Crystal record: Nb3IrSi4 (Pm)

This crystal was derived from Ti3IrSi4 (Pm; itself made from TiSi by substitution) by replacing Ti by Nb.

Structure relaxed by PBEsol in the program Quantum ESPRESSO. Relaxed separately: the machine-learned potential PET-OMat-S.

Computing times, on virtual CPUs of a shared server
Method | k-points | One run
PBEsol (Quantum ESPRESSO) | 8×10×6 | 3 min on 8 CPUs
r2SCAN+rVV10 (VASP) | 8×10×6 | not given
PET-OMat-S | n/a | under 1 s on 1 CPU
One run is the wall time to compute the 8-atom cell from scratch, at fixed geometry with those k-points, plus any analysis of its bands, orbitals and charges, which differs between methods.

The density of states is a broadened average over interpolated bands, and can be 20% or more from the value at the Fermi level itself.

data_Nb3IrSi4
_symmetry_space_group_name_H-M 'Pm'
_symmetry_Int_Tables_number 6
_cell_length_a 4.894
_cell_length_b 3.818
_cell_length_c 6.325
_cell_angle_alpha 90
_cell_angle_beta 93.05
_cell_angle_gamma 90
loop_
_atom_site_label
_atom_site_fract_x
_atom_site_fract_y
_atom_site_fract_z
Si1 0.838 0.5 0.5192
Si2 0.1395 0 0.4525
Si3 0.3654 0 0.9589
Si4 0.6549 0.5 0.0647
Nb1 0.3673 0.5 0.6811
Nb2 0.8704 0 0.8027
Nb3 0.1515 0.5 0.1789
Ir1 0.6129 0 0.342

Method | Formation energy (eV/atom) | Volume per atom (Å³) | Bulk modulus (GPa) | Density of states at E_F (states/eV per atom)
PBEsol | −0.516 | 14.75 | n/a | 0.54
PET-OMat-S | −0.447 | 15.20 | 187 | n/a

It has no band gap in PBEsol, and the states at the Fermi level are mainly Nb d.

At 0 K, PET-OMat-S finds it unstable, with imaginary vibration in a supercell of 64 atoms (down to 46i cm⁻¹).